Crystal record: WMnFeZn (F-43m)

This crystal was derived from WMnFeAl (F-43m) by replacing Al by Zn.

PBEsol: plane-wave DFT (VASP), gave the structure
MACE-MPA-0: machine-learned potential, relaxed for itself
r2SCAN: meta-GGA DFT (VASP), relaxed for itself
OFR2: meta-GGA DFT (VASP), relaxed for itself

Computing times, on virtual CPUs of a shared Intel Xeon server
Method | k-points | One run
PBEsol (VASP) | 12×12×12 | not given
r2SCAN (VASP) | 12×12×12 | not given
OFR2 (VASP) | 12×12×12 | not given
RPA@PBEsol (VASP) | n/a | not given
MACE-MPA-0 | n/a | under 1 s on 1 CPU
PBEsol+DMFT (w2dynamics) | 18×18×18 | 6.7 min on 8 CPUs
One run is the wall time to compute the 4-atom cell from scratch, at fixed geometry with those k-points, plus any analysis of its bands, orbitals and charges, which differs between methods. The RPA's time for a cell covers about twenty starts of its program, on the primitive cell and several k-meshes, which count as one run. DMFT's k-points and times are for primitive cells, which can have fewer atoms, and one run covers its bands and all the iterations of its loop.

The formation energy's elemental references include antiferromagnetic fcc Mn. OFR2 is an orbital-free form of r2SCAN, made for metals, which takes the density's Laplacian in place of the kinetic energy density. The density of states is a broadened average over interpolated bands, and can be 20% or more from the value at the Fermi level itself. Bulk WMnFeZn was computed with parallel spins. At its relaxed geometry under PBEsol, one antiparallel start ends about 15 meV per magnetic atom higher, and no other order was tried.

The crystal is cubic, F-43m (No. 216), with a = 5.799 Å. Its sites are Zn 4b (0, 0, 1/2); Mn 4c (1/4, 1/4, 1/4); Fe 4d (1/4, 1/4, 3/4); W 4a (0, 0, 0).

Property | Method and value
Formation energy (eV/atom) | PBEsol gives 0.046, MACE-MPA-0 gives 0.075, OFR2 gives 0.093
Spin moment per atom (μB) | PBEsol gives 0.21, r2SCAN gives 1.26, OFR2 gives 0.22
Volume per atom (Å³) | PBEsol gives 12.19, MACE-MPA-0 gives 13.07, OFR2 gives 12.23
Bulk modulus (GPa) | PBEsol gives 258, MACE-MPA-0 gives 199
Density of states at E_F (states/eV per atom) | PBEsol gives 0.92, r2SCAN gives 0.41, OFR2 gives 0.85
Shear modulus (GPa) | PBEsol gives 113, MACE-MPA-0 gives 64

It has no band gap in PBEsol, and the states at the Fermi level are mainly Mn d and Fe d. The hybrid HSE06 in the program VASP has no result, as it failed a test of convergence. Dynamical mean-field theory (PBEsol+DMFT in w2dynamics; U = 6.6 eV and J = 0.82 eV on Fe d; U = 6 eV and J = 0.76 eV on Mn d) describes the paramagnet at 600 K. Such results depend on U and J. The paramagnet is a Fermi liquid. It has a mass enhancement of 1.6 and unscreened d moments of up to 0.8 μB.

At 0 K, PBEsol finds no imaginary vibration at the zone centre. In PBEsol it is unstable against its elements. The RPA's numerical error is about 5 meV per atom in a crystal with a clear gap and 15 in one without (40 in a magnetic metal), or at times three times that, so it doesn't resolve smaller differences. Its formation energies count from magnetic elements whose own energies can be 0.1 to 0.2 eV per atom off. In RPA@PBEsol (VASP), at the PBEsol geometry and so with some strain energy, this crystal's formation energy from the elements is 0.110 eV/atom.